Relaxed structures: Ta3CrAl2C2

Biaxial strain was applied to Ta3CrAl2C2 in the (0001) plane. Positive strain is tensile. Indices refer to the conventional cell of the ordered crystal (P3m1). The atoms and the rest of the lattice relaxed, so that the only stress is the imposed one.

Ta3CrAl2C2 (P3m1), relaxed in SOGGA (VASP):
{"group": "P3m1", "cell": {"a": 3.021, "c": 13.459}, "sites": [["Al", "1a", 0, 0, 0.687], ["Al", "1b", "1/3", "2/3", 0.1661], ["C", "1c", "2/3", "1/3", 0.4259], ["C", "1c", "2/3", "1/3", 0.9044], ["Cr", "1b", "1/3", "2/3", 0.835], ["Ta", "1a", 0, 0, 0.332], ["Ta", "1a", 0, 0, 0.9995], ["Ta", "1b", "1/3", "2/3", 0.5195]]}

Ta3CrAl2C2 (P3m1), relaxed in LDA (VASP):
{"group": "P3m1", "cell": {"a": 3.016, "c": 13.358}, "sites": [["Al", "1a", 0, 0, 0.6874], ["Al", "1b", "1/3", "2/3", 0.166], ["C", "1c", "2/3", "1/3", 0.426], ["C", "1c", "2/3", "1/3", 0.9043], ["Cr", "1b", "1/3", "2/3", 0.8342], ["Ta", "1a", 0, 0, 0.3317], ["Ta", "1a", 0, 0, 0.9995], ["Ta", "1b", "1/3", "2/3", 0.5202]]}

Ta3CrAl2C2 (P3m1), relaxed in HSE06 (our DFT code):
{"group": "P3m1", "cell": {"a": 3.037, "c": 13.422}, "sites": [["Al", "1a", 0, 0, 0.6883], ["Al", "1b", "1/3", "2/3", 0.1658], ["C", "1c", "2/3", "1/3", 0.4264], ["C", "1c", "2/3", "1/3", 0.903], ["Cr", "1b", "1/3", "2/3", 0.8344], ["Ta", "1a", 0, 0, 0.3328], ["Ta", "1a", 0, 0, 0.9987], ["Ta", "1b", "1/3", "2/3", 0.5198]]}

Ta3CrAl2C2 (P3m1), relaxed in HISS (our DFT code):
{"group": "P3m1", "cell": {"a": 3.03, "c": 13.337}, "sites": [["Al", "1a", 0, 0, 0.689], ["Al", "1b", "1/3", "2/3", 0.1656], ["C", "1c", "2/3", "1/3", 0.427], ["C", "1c", "2/3", "1/3", 0.9023], ["Cr", "1b", "1/3", "2/3", 0.8333], ["Ta", "1a", 0, 0, 0.333], ["Ta", "1a", 0, 0, 0.9983], ["Ta", "1b", "1/3", "2/3", 0.5208]]}

Ta3CrAl2C2 (P3m1), +1% biaxial strain in the (0001) plane, relaxed in r2SCAN (our DFT code):
{"group": "P3m1", "cell": {"a": 3.066, "c": 13.416}, "sites": [["Al", "1a", 0, 0, 0.6867], ["Al", "1b", "1/3", "2/3", 0.1661], ["C", "1c", "2/3", "1/3", 0.4258], ["C", "1c", "2/3", "1/3", 0.9047], ["Cr", "1b", "1/3", "2/3", 0.835], ["Ta", "1a", 0, 0, 0.3317], ["Ta", "1a", 0, 0, 0.9996], ["Ta", "1b", "1/3", "2/3", 0.5196]]}

Ta3CrAl2C2 (P3m1), +1% biaxial strain in the (0001) plane, relaxed in PBEsol (our DFT code):
{"group": "P3m1", "cell": {"a": 3.058, "c": 13.348}, "sites": [["Al", "1a", 0, 0, 0.6869], ["Al", "1b", "1/3", "2/3", 0.1661], ["C", "1c", "2/3", "1/3", 0.4258], ["C", "1c", "2/3", "1/3", 0.9046], ["Cr", "1b", "1/3", "2/3", 0.8354], ["Ta", "1a", 0, 0, 0.3321], ["Ta", "1a", 0, 0, 0.9991], ["Ta", "1b", "1/3", "2/3", 0.5192]]}

Ta3CrAl2C2 (P3m1), +1% biaxial strain in the (0001) plane, relaxed in SOGGA (VASP):
{"group": "P3m1", "cell": {"a": 3.051, "c": 13.353}, "sites": [["Al", "1a", 0, 0, 0.687], ["Al", "1b", "1/3", "2/3", 0.1661], ["C", "1c", "2/3", "1/3", 0.4259], ["C", "1c", "2/3", "1/3", 0.9044], ["Cr", "1b", "1/3", "2/3", 0.8354], ["Ta", "1a", 0, 0, 0.3322], ["Ta", "1a", 0, 0, 0.9991], ["Ta", "1b", "1/3", "2/3", 0.5192]]}

Ta3CrAl2C2 (P3m1), +1% biaxial strain in the (0001) plane, relaxed in LDA (VASP):
{"group": "P3m1", "cell": {"a": 3.047, "c": 13.248}, "sites": [["Al", "1a", 0, 0, 0.6874], ["Al", "1b", "1/3", "2/3", 0.166], ["C", "1c", "2/3", "1/3", 0.426], ["C", "1c", "2/3", "1/3", 0.9043], ["Cr", "1b", "1/3", "2/3", 0.8346], ["Ta", "1a", 0, 0, 0.3319], ["Ta", "1a", 0, 0, 0.9991], ["Ta", "1b", "1/3", "2/3", 0.5199]]}

Ta3CrAl2C2 (P3m1), +1% biaxial strain in the (0001) plane, relaxed in HSE06 (our DFT code):
{"group": "P3m1", "cell": {"a": 3.067, "c": 13.315}, "sites": [["Al", "1a", 0, 0, 0.6882], ["Al", "1b", "1/3", "2/3", 0.166], ["C", "1c", "2/3", "1/3", 0.4265], ["C", "1c", "2/3", "1/3", 0.9031], ["Cr", "1b", "1/3", "2/3", 0.8346], ["Ta", "1a", 0, 0, 0.333], ["Ta", "1a", 0, 0, 0.9983], ["Ta", "1b", "1/3", "2/3", 0.5197]]}

Ta3CrAl2C2 (P3m1), +1% biaxial strain in the (0001) plane, relaxed in HISS (our DFT code):
{"group": "P3m1", "cell": {"a": 3.061, "c": 13.197}, "sites": [["Al", "1a", 0, 0, 0.6892], ["Al", "1b", "1/3", "2/3", 0.1655], ["C", "1c", "2/3", "1/3", 0.4273], ["C", "1c", "2/3", "1/3", 0.9026], ["Cr", "1b", "1/3", "2/3", 0.8328], ["Ta", "1a", 0, 0, 0.3331], ["Ta", "1a", 0, 0, 0.9974], ["Ta", "1b", "1/3", "2/3", 0.5213]]}

Ta3CrAl2C2 (P3m1), +2% biaxial strain in the (0001) plane, relaxed in r2SCAN (our DFT code):
{"group": "P3m1", "cell": {"a": 3.097, "c": 13.308}, "sites": [["Al", "1a", 0, 0, 0.6868], ["Al", "1b", "1/3", "2/3", 0.1661], ["C", "1c", "2/3", "1/3", 0.4258], ["C", "1c", "2/3", "1/3", 0.9049], ["Cr", "1b", "1/3", "2/3", 0.8353], ["Ta", "1a", 0, 0, 0.3319], ["Ta", "1a", 0, 0, 0.9991], ["Ta", "1b", "1/3", "2/3", 0.5194]]}

Ta3CrAl2C2 (P3m1), +2% biaxial strain in the (0001) plane, relaxed in PBEsol (our DFT code):
{"group": "P3m1", "cell": {"a": 3.088, "c": 13.235}, "sites": [["Al", "1a", 0, 0, 0.687], ["Al", "1b", "1/3", "2/3", 0.1662], ["C", "1c", "2/3", "1/3", 0.4258], ["C", "1c", "2/3", "1/3", 0.9046], ["Cr", "1b", "1/3", "2/3", 0.8357], ["Ta", "1a", 0, 0, 0.3324], ["Ta", "1a", 0, 0, 0.9987], ["Ta", "1b", "1/3", "2/3", 0.5189]]}

Ta3CrAl2C2 (P3m1), +2% biaxial strain in the (0001) plane, relaxed in SOGGA (VASP):
{"group": "P3m1", "cell": {"a": 3.081, "c": 13.241}, "sites": [["Al", "1a", 0, 0, 0.6871], ["Al", "1b", "1/3", "2/3", 0.1661], ["C", "1c", "2/3", "1/3", 0.4259], ["C", "1c", "2/3", "1/3", 0.9044], ["Cr", "1b", "1/3", "2/3", 0.8358], ["Ta", "1a", 0, 0, 0.3325], ["Ta", "1a", 0, 0, 0.9986], ["Ta", "1b", "1/3", "2/3", 0.519]]}

Ta3CrAl2C2 (P3m1), +2% biaxial strain in the (0001) plane, relaxed in LDA (VASP):
{"group": "P3m1", "cell": {"a": 3.077, "c": 13.129}, "sites": [["Al", "1a", 0, 0, 0.6875], ["Al", "1b", "1/3", "2/3", 0.1661], ["C", "1c", "2/3", "1/3", 0.426], ["C", "1c", "2/3", "1/3", 0.9043], ["Cr", "1b", "1/3", "2/3", 0.835], ["Ta", "1a", 0, 0, 0.3322], ["Ta", "1a", 0, 0, 0.9987], ["Ta", "1b", "1/3", "2/3", 0.5196]]}

Ta3CrAl2C2 (P3m1), +2% biaxial strain in the (0001) plane, relaxed in HSE06 (our DFT code):
{"group": "P3m1", "cell": {"a": 3.098, "c": 13.198}, "sites": [["Al", "1a", 0, 0, 0.6882], ["Al", "1b", "1/3", "2/3", 0.1661], ["C", "1c", "2/3", "1/3", 0.4265], ["C", "1c", "2/3", "1/3", 0.9031], ["Cr", "1b", "1/3", "2/3", 0.8348], ["Ta", "1a", 0, 0, 0.3331], ["Ta", "1a", 0, 0, 0.9978], ["Ta", "1b", "1/3", "2/3", 0.5197]]}

Ta3CrAl2C2 (P3m1), +2% biaxial strain in the (0001) plane, relaxed in HISS (our DFT code):
{"group": "P3m1", "cell": {"a": 3.091, "c": 13.064}, "sites": [["Al", "1a", 0, 0, 0.6891], ["Al", "1b", "1/3", "2/3", 0.1656], ["C", "1c", "2/3", "1/3", 0.4273], ["C", "1c", "2/3", "1/3", 0.9035], ["Cr", "1b", "1/3", "2/3", 0.8336], ["Ta", "1a", 0, 0, 0.3331], ["Ta", "1a", 0, 0, 0.9958], ["Ta", "1b", "1/3", "2/3", 0.5213]]}

Ta3CrAl2C2 (P3m1), +3% biaxial strain in the (0001) plane, relaxed in r2SCAN (our DFT code):
{"group": "P3m1", "cell": {"a": 3.127, "c": 13.19}, "sites": [["Al", "1a", 0, 0, 0.6868], ["Al", "1b", "1/3", "2/3", 0.1661], ["C", "1c", "2/3", "1/3", 0.4258], ["C", "1c", "2/3", "1/3", 0.905], ["Cr", "1b", "1/3", "2/3", 0.8357], ["Ta", "1a", 0, 0, 0.3321], ["Ta", "1a", 0, 0, 0.9986], ["Ta", "1b", "1/3", "2/3", 0.5192]]}

Ta3CrAl2C2 (P3m1), +3% biaxial strain in the (0001) plane, relaxed in PBEsol (our DFT code):
{"group": "P3m1", "cell": {"a": 3.118, "c": 13.116}, "sites": [["Al", "1a", 0, 0, 0.6871], ["Al", "1b", "1/3", "2/3", 0.1662], ["C", "1c", "2/3", "1/3", 0.4258], ["C", "1c", "2/3", "1/3", 0.9045], ["Cr", "1b", "1/3", "2/3", 0.8361], ["Ta", "1a", 0, 0, 0.3327], ["Ta", "1a", 0, 0, 0.9982], ["Ta", "1b", "1/3", "2/3", 0.5187]]}

Ta3CrAl2C2 (P3m1), +3% biaxial strain in the (0001) plane, relaxed in SOGGA (VASP):
{"group": "P3m1", "cell": {"a": 3.111, "c": 13.123}, "sites": [["Al", "1a", 0, 0, 0.6872], ["Al", "1b", "1/3", "2/3", 0.1662], ["C", "1c", "2/3", "1/3", 0.4259], ["C", "1c", "2/3", "1/3", 0.9043], ["Cr", "1b", "1/3", "2/3", 0.8361], ["Ta", "1a", 0, 0, 0.3328], ["Ta", "1a", 0, 0, 0.9981], ["Ta", "1b", "1/3", "2/3", 0.5187]]}

Ta3CrAl2C2 (P3m1), +3% biaxial strain in the (0001) plane, relaxed in LDA (VASP):
{"group": "P3m1", "cell": {"a": 3.107, "c": 13.006}, "sites": [["Al", "1a", 0, 0, 0.6875], ["Al", "1b", "1/3", "2/3", 0.1661], ["C", "1c", "2/3", "1/3", 0.4261], ["C", "1c", "2/3", "1/3", 0.9042], ["Cr", "1b", "1/3", "2/3", 0.8353], ["Ta", "1a", 0, 0, 0.3325], ["Ta", "1a", 0, 0, 0.9981], ["Ta", "1b", "1/3", "2/3", 0.5194]]}

Ta3CrAl2C2 (P3m1), +3% biaxial strain in the (0001) plane, relaxed in HSE06 (our DFT code):
{"group": "P3m1", "cell": {"a": 3.128, "c": 13.047}, "sites": [["Al", "1a", 0, 0, 0.6886], ["Al", "1b", "1/3", "2/3", 0.166], ["C", "1c", "2/3", "1/3", 0.4267], ["C", "1c", "2/3", "1/3", 0.9033], ["Cr", "1b", "1/3", "2/3", 0.835], ["Ta", "1a", 0, 0, 0.3332], ["Ta", "1a", 0, 0, 0.9967], ["Ta", "1b", "1/3", "2/3", 0.5199]]}

Ta3CrAl2C2 (P3m1), +3% biaxial strain in the (0001) plane, relaxed in HISS (our DFT code):
{"group": "P3m1", "cell": {"a": 3.122, "c": 12.975}, "sites": [["Al", "1a", 0, 0, 0.689], ["Al", "1b", "1/3", "2/3", 0.1657], ["C", "1c", "2/3", "1/3", 0.4273], ["C", "1c", "2/3", "1/3", 0.9037], ["Cr", "1b", "1/3", "2/3", 0.8342], ["Ta", "1a", 0, 0, 0.3334], ["Ta", "1a", 0, 0, 0.9949], ["Ta", "1b", "1/3", "2/3", 0.5211]]}

Ta3CrAl2C2 (P3m1), +3% biaxial strain in the (0001) plane, other dimensions held, relaxed in r2SCAN (our DFT code):
{"group": "P3m1", "cell": {"a": 3.127, "c": 13.521}, "sites": [["Al", "1a", 0, 0, 0.6863], ["Al", "1b", "1/3", "2/3", 0.1663], ["C", "1c", "2/3", "1/3", 0.4254], ["C", "1c", "2/3", "1/3", 0.9057], ["Cr", "1b", "1/3", "2/3", 0.837], ["Ta", "1a", 0, 0, 0.3328], ["Ta", "1a", 0, 0, 0.9982], ["Ta", "1b", "1/3", "2/3", 0.5176]]}

Ta3CrAl2C2 (P3m1), +3% biaxial strain in the (0001) plane, other dimensions held, relaxed in PBEsol (our DFT code):
{"group": "P3m1", "cell": {"a": 3.118, "c": 13.453}, "sites": [["Al", "1a", 0, 0, 0.6865], ["Al", "1b", "1/3", "2/3", 0.1663], ["C", "1c", "2/3", "1/3", 0.4254], ["C", "1c", "2/3", "1/3", 0.9054], ["Cr", "1b", "1/3", "2/3", 0.8375], ["Ta", "1a", 0, 0, 0.3334], ["Ta", "1a", 0, 0, 0.9978], ["Ta", "1b", "1/3", "2/3", 0.517]]}

Ta3CrAl2C2 (P3m1), +3% biaxial strain in the (0001) plane, other dimensions held, relaxed in SOGGA (VASP):
{"group": "P3m1", "cell": {"a": 3.111, "c": 13.458}, "sites": [["Al", "1a", 0, 0, 0.6866], ["Al", "1b", "1/3", "2/3", 0.1663], ["C", "1c", "2/3", "1/3", 0.4255], ["C", "1c", "2/3", "1/3", 0.9051], ["Cr", "1b", "1/3", "2/3", 0.8375], ["Ta", "1a", 0, 0, 0.3335], ["Ta", "1a", 0, 0, 0.9977], ["Ta", "1b", "1/3", "2/3", 0.5171]]}

Ta3CrAl2C2 (P3m1), +3% biaxial strain in the (0001) plane, other dimensions held, relaxed in LDA (VASP):
{"group": "P3m1", "cell": {"a": 3.107, "c": 13.358}, "sites": [["Al", "1a", 0, 0, 0.6871], ["Al", "1b", "1/3", "2/3", 0.1662], ["C", "1c", "2/3", "1/3", 0.4257], ["C", "1c", "2/3", "1/3", 0.905], ["Cr", "1b", "1/3", "2/3", 0.8367], ["Ta", "1a", 0, 0, 0.3333], ["Ta", "1a", 0, 0, 0.9976], ["Ta", "1b", "1/3", "2/3", 0.5176]]}

Ta3CrAl2C2 (P3m1), +3% biaxial strain in the (0001) plane, other dimensions held, relaxed in HSE06 (our DFT code):
{"group": "P3m1", "cell": {"a": 3.128, "c": 13.42}, "sites": [["Al", "1a", 0, 0, 0.6879], ["Al", "1b", "1/3", "2/3", 0.1662], ["C", "1c", "2/3", "1/3", 0.4262], ["C", "1c", "2/3", "1/3", 0.9039], ["Cr", "1b", "1/3", "2/3", 0.8365], ["Ta", "1a", 0, 0, 0.3341], ["Ta", "1a", 0, 0, 0.9966], ["Ta", "1b", "1/3", "2/3", 0.5179]]}

Ta3CrAl2C2 (P3m1), +3% biaxial strain in the (0001) plane, other dimensions held, relaxed in HISS (our DFT code):
{"group": "P3m1", "cell": {"a": 3.122, "c": 13.334}, "sites": [["Al", "1a", 0, 0, 0.6884], ["Al", "1b", "1/3", "2/3", 0.166], ["C", "1c", "2/3", "1/3", 0.4268], ["C", "1c", "2/3", "1/3", 0.905], ["Cr", "1b", "1/3", "2/3", 0.8361], ["Ta", "1a", 0, 0, 0.3341], ["Ta", "1a", 0, 0, 0.9939], ["Ta", "1b", "1/3", "2/3", 0.5191]]}
